Relaxed structures: Si2CGe

In Si2CGe, one C atom in 7 was replaced by B, N or As. All runs used one cell of 28 atoms, in which the atoms and the lattice relaxed.

As substituting for C in Si2CGe (R3m), 1 in 7, relaxed in PBEsol (Quantum ESPRESSO) (doubtful):
{"group": "R3", "cell": {"a": 9.306, "c": 17.724}, "sites": [["As", "3a", 0, 0, 0.0533], ["C", "9b", 0.0366, 0.229, 0.7223], ["C", "9b", 0.1534, 0.7141, 0.0511], ["Ge", "3a", 0, 0, 0.5513], ["Ge", "9b", 0.0508, 0.2442, 0.2191], ["Ge", "9b", 0.1341, 0.7203, 0.549], ["Si", "3a", 0, 0, 0.4155], ["Si", "3a", 0, 0, 0.9215], ["Si", "9b", 0.0452, 0.2337, 0.615], ["Si", "9b", 0.0484, 0.4387, 0.7539], ["Si", "9b", 0.1374, 0.7123, 0.4156], ["Si", "9b", 0.1458, 0.7168, 0.9434]]}
